Relaxed structures: VMoGe4

In VMoGe4, every V atom was replaced by Ti, Nb or W. Each began in the structure of VMoGe4, and the atoms and the lattice relaxed within its symmetry.

VMoGe4 (C2/m), relaxed in PBEsol (our DFT code):
{"group": "C2/m", "cell": {"a": 8.808, "b": 3.27, "c": 6.531, "beta": 111.75}, "sites": [["Ge", "4i", 0.1614, 0.5, 0.8347], ["Ge", "4i", 0.1617, 0.5, 0.3269], ["Mo", "2c", 0, 0, 0.5], ["V", "2a", 0, 0, 0]]}

VMoGe4 (C2/m), relaxed in GAM (VASP):
{"group": "C2/m", "cell": {"a": 8.84, "b": 3.236, "c": 6.47, "beta": 111.45}, "sites": [["Ge", "4i", 0.1626, 0.5, 0.8363], ["Ge", "4i", 0.1641, 0.5, 0.3273], ["Mo", "2c", 0, 0, 0.5], ["V", "2a", 0, 0, 0]]}

VMoGe4 (C2/m), relaxed in r2SCAN+SOC (our DFT code):
{"group": "C2/m", "cell": {"a": 8.827, "b": 3.292, "c": 6.571, "beta": 111.85}, "sites": [["Ge", "4i", 0.1613, 0.5, 0.8346], ["Ge", "4i", 0.1614, 0.5, 0.3268], ["Mo", "2c", 0, 0, 0.5], ["V", "2a", 0, 0, 0]]}

VMoGe4 (C2/m), relaxed in HSE06 (our DFT code):
{"group": "C2/m", "cell": {"a": 8.804, "b": 3.266, "c": 6.545, "beta": 111.8}, "sites": [["Ge", "4i", 0.1606, 0.5, 0.8346], ["Ge", "4i", 0.1614, 0.5, 0.3268], ["Mo", "2c", 0, 0, 0.5], ["V", "2a", 0, 0, 0]]}

TiMoGe4 (C2/m), relaxed in GAM (VASP):
{"group": "C2/m", "cell": {"a": 9.019, "b": 3.25, "c": 6.601, "beta": 111.46}, "sites": [["Ge", "4i", 0.1641, 0.5, 0.8303], ["Ge", "4i", 0.1644, 0.5, 0.3334], ["Mo", "2c", 0, 0, 0.5], ["Ti", "2a", 0, 0, 0]]}

TiMoGe4 (C2/m), relaxed in r2SCAN+SOC (our DFT code):
{"group": "C2/m", "cell": {"a": 8.992, "b": 3.309, "c": 6.722, "beta": 111.82}, "sites": [["Ge", "4i", 0.1617, 0.5, 0.8255], ["Ge", "4i", 0.1624, 0.5, 0.3339], ["Mo", "2c", 0, 0, 0.5], ["Ti", "2a", 0, 0, 0]]}

NbMoGe4 (C2/m), relaxed in GAM (VASP):
{"group": "C2/m", "cell": {"a": 9.016, "b": 3.288, "c": 6.618, "beta": 111.49}, "sites": [["Ge", "4i", 0.1647, 0.5, 0.336], ["Ge", "4i", 0.1656, 0.5, 0.829], ["Mo", "2c", 0, 0, 0.5], ["Nb", "2a", 0, 0, 0]]}

NbMoGe4 (C2/m), relaxed in r2SCAN+SOC (our DFT code):
{"group": "C2/m", "cell": {"a": 8.997, "b": 3.346, "c": 6.716, "beta": 111.84}, "sites": [["Ge", "4i", 0.1621, 0.5, 0.3353], ["Ge", "4i", 0.1627, 0.5, 0.8263], ["Mo", "2c", 0, 0, 0.5], ["Nb", "2a", 0, 0, 0]]}

WMoGe4 (C2/m), relaxed in r2SCAN (our DFT code):
{"group": "C2/m", "cell": {"a": 8.834, "b": 3.321, "c": 6.642, "beta": 112.08}, "sites": [["Ge", "4i", 0.1619, 0.5, 0.3311], ["Ge", "4i", 0.1621, 0.5, 0.8308], ["Mo", "2c", 0, 0, 0.5], ["W", "2a", 0, 0, 0]]}

WMoGe4 (C2/m), relaxed in PBEsol (our DFT code):
{"group": "C2/m", "cell": {"a": 8.827, "b": 3.301, "c": 6.604, "beta": 111.97}, "sites": [["Ge", "4i", 0.1624, 0.5, 0.3317], ["Ge", "4i", 0.1626, 0.5, 0.8307], ["Mo", "2c", 0, 0, 0.5], ["W", "2a", 0, 0, 0]]}

WMoGe4 (C2/m), relaxed in GAM (VASP):
{"group": "C2/m", "cell": {"a": 8.851, "b": 3.269, "c": 6.542, "beta": 111.69}, "sites": [["Ge", "4i", 0.1645, 0.5, 0.3329], ["Ge", "4i", 0.1651, 0.5, 0.8319], ["Mo", "2c", 0, 0, 0.5], ["W", "2a", 0, 0, 0]]}

WMoGe4 (C2/m), relaxed in r2SCAN+SOC (our DFT code):
{"group": "C2/m", "cell": {"a": 8.834, "b": 3.321, "c": 6.644, "beta": 112.09}, "sites": [["Ge", "4i", 0.1619, 0.5, 0.3312], ["Ge", "4i", 0.1622, 0.5, 0.8308], ["Mo", "2c", 0, 0, 0.5], ["W", "2a", 0, 0, 0]]}

WMoGe4 (C2/m), relaxed in HSE06 (our DFT code):
{"group": "C2/m", "cell": {"a": 8.8, "b": 3.31, "c": 6.621, "beta": 112.1}, "sites": [["Ge", "4i", 0.1617, 0.5, 0.3314], ["Ge", "4i", 0.1619, 0.5, 0.8304], ["Mo", "2c", 0, 0, 0.5], ["W", "2a", 0, 0, 0]]}

TiMoGe4 (C2/m), held on the lattice of VMoGe4, relaxed in r2SCAN (our DFT code):
{"group": "C2/m", "cell": {"a": 8.827, "b": 3.292, "c": 6.57, "beta": 111.84}, "sites": [["Ge", "4i", 0.1629, 0.5, 0.828], ["Ge", "4i", 0.1632, 0.5, 0.3331], ["Mo", "2c", 0, 0, 0.5], ["Ti", "2a", 0, 0, 0]]}

TiMoGe4 (C2/m), held on the lattice of VMoGe4, relaxed in PBEsol (our DFT code):
{"group": "C2/m", "cell": {"a": 8.808, "b": 3.27, "c": 6.531, "beta": 111.75}, "sites": [["Ge", "4i", 0.163, 0.5, 0.829], ["Ge", "4i", 0.1632, 0.5, 0.3326], ["Mo", "2c", 0, 0, 0.5], ["Ti", "2a", 0, 0, 0]]}

TiMoGe4 (C2/m), held on the lattice of VMoGe4, relaxed in GAM (VASP):
{"group": "C2/m", "cell": {"a": 8.839, "b": 3.237, "c": 6.472, "beta": 111.45}, "sites": [["Ge", "4i", 0.1647, 0.5, 0.8318], ["Ge", "4i", 0.1651, 0.5, 0.3325], ["Mo", "2c", 0, 0, 0.5], ["Ti", "2a", 0, 0, 0]]}

TiMoGe4 (C2/m), held on the lattice of VMoGe4, relaxed in r2SCAN+SOC (our DFT code):
{"group": "C2/m", "cell": {"a": 8.827, "b": 3.292, "c": 6.571, "beta": 111.85}, "sites": [["Ge", "4i", 0.1629, 0.5, 0.828], ["Ge", "4i", 0.1633, 0.5, 0.3331], ["Mo", "2c", 0, 0, 0.5], ["Ti", "2a", 0, 0, 0]]}

TiMoGe4 (C2/m), held on the lattice of VMoGe4, relaxed in HSE06 (our DFT code):
{"group": "C2/m", "cell": {"a": 8.804, "b": 3.266, "c": 6.545, "beta": 111.8}, "sites": [["Ge", "4i", 0.1629, 0.5, 0.8276], ["Ge", "4i", 0.1631, 0.5, 0.3336], ["Mo", "2c", 0, 0, 0.5], ["Ti", "2a", 0, 0, 0]]}
